Relaxed structures: Ti7Te

Hydrostatic pressure was applied to Ti7Te. The atoms and the lattice relaxed at each pressure.

Ti7Te (Fm-3m), relaxed in BEEF-vdW (VASP):
{"group": "Fm-3m", "cell": {"a": 8.236}, "sites": [["Te", "4b", 0, 0, 0.5], ["Ti", "4a", 0, 0, 0], ["Ti", "24d", 0, 0.25, 0.25]]}

Ti7Te (Fm-3m), relaxed in rSCAN (VASP):
{"group": "Fm-3m", "cell": {"a": 8.217}, "sites": [["Te", "4b", 0, 0, 0.5], ["Ti", "4a", 0, 0, 0], ["Ti", "24d", 0, 0.25, 0.25]]}

Ti7Te (Fm-3m), at 3 GPa, relaxed in r2SCAN (VASP):
{"group": "Fm-3m", "cell": {"a": 8.169}, "sites": [["Te", "4b", 0, 0, 0.5], ["Ti", "4a", 0, 0, 0], ["Ti", "24d", 0, 0.25, 0.25]]}

Ti7Te (Fm-3m), at 3 GPa, relaxed in PBEsol (VASP):
{"group": "Fm-3m", "cell": {"a": 8.065}, "sites": [["Te", "4b", 0, 0, 0.5], ["Ti", "4a", 0, 0, 0], ["Ti", "24d", 0, 0.25, 0.25]]}

Ti7Te (Fm-3m), at 3 GPa, relaxed in BEEF-vdW (VASP):
{"group": "Fm-3m", "cell": {"a": 8.166}, "sites": [["Te", "4b", 0, 0, 0.5], ["Ti", "4a", 0, 0, 0], ["Ti", "24d", 0, 0.25, 0.25]]}

Ti7Te (Fm-3m), at 6 GPa, relaxed in r2SCAN (VASP):
{"group": "Fm-3m", "cell": {"a": 8.108}, "sites": [["Te", "4b", 0, 0, 0.5], ["Ti", "4a", 0, 0, 0], ["Ti", "24d", 0, 0.25, 0.25]]}

Ti7Te (Fm-3m), at 6 GPa, relaxed in PBEsol (VASP):
{"group": "Fm-3m", "cell": {"a": 8.006}, "sites": [["Te", "4b", 0, 0, 0.5], ["Ti", "4a", 0, 0, 0], ["Ti", "24d", 0, 0.25, 0.25]]}

Ti7Te (Fm-3m), at 6 GPa, relaxed in BEEF-vdW (VASP):
{"group": "Fm-3m", "cell": {"a": 8.103}, "sites": [["Te", "4b", 0, 0, 0.5], ["Ti", "4a", 0, 0, 0], ["Ti", "24d", 0, 0.25, 0.25]]}

Ti7Te (Fm-3m), at 9 GPa, relaxed in r2SCAN (VASP):
{"group": "Fm-3m", "cell": {"a": 8.052}, "sites": [["Te", "4b", 0, 0, 0.5], ["Ti", "4a", 0, 0, 0], ["Ti", "24d", 0, 0.25, 0.25]]}

Ti7Te (Fm-3m), at 9 GPa, relaxed in PBEsol (VASP):
{"group": "Fm-3m", "cell": {"a": 7.953}, "sites": [["Te", "4b", 0, 0, 0.5], ["Ti", "4a", 0, 0, 0], ["Ti", "24d", 0, 0.25, 0.25]]}

Ti7Te (Fm-3m), at 9 GPa, relaxed in BEEF-vdW (VASP):
{"group": "Fm-3m", "cell": {"a": 8.045}, "sites": [["Te", "4b", 0, 0, 0.5], ["Ti", "4a", 0, 0, 0], ["Ti", "24d", 0, 0.25, 0.25]]}

Ti7Te (Fm-3m), at 12 GPa, relaxed in r2SCAN (VASP):
{"group": "Fm-3m", "cell": {"a": 8.0}, "sites": [["Te", "4b", 0, 0, 0.5], ["Ti", "4a", 0, 0, 0], ["Ti", "24d", 0, 0.25, 0.25]]}

Ti7Te (Fm-3m), at 12 GPa, relaxed in PBEsol (VASP):
{"group": "Fm-3m", "cell": {"a": 7.903}, "sites": [["Te", "4b", 0, 0, 0.5], ["Ti", "4a", 0, 0, 0], ["Ti", "24d", 0, 0.25, 0.25]]}

Ti7Te (Fm-3m), at 12 GPa, relaxed in BEEF-vdW (VASP):
{"group": "Fm-3m", "cell": {"a": 7.992}, "sites": [["Te", "4b", 0, 0, 0.5], ["Ti", "4a", 0, 0, 0], ["Ti", "24d", 0, 0.25, 0.25]]}

Ti7Te (Fm-3m), at 12 GPa, relaxed in rSCAN (VASP):
{"group": "Fm-3m", "cell": {"a": 7.977}, "sites": [["Te", "4b", 0, 0, 0.5], ["Ti", "4a", 0, 0, 0], ["Ti", "24d", 0, 0.25, 0.25]]}
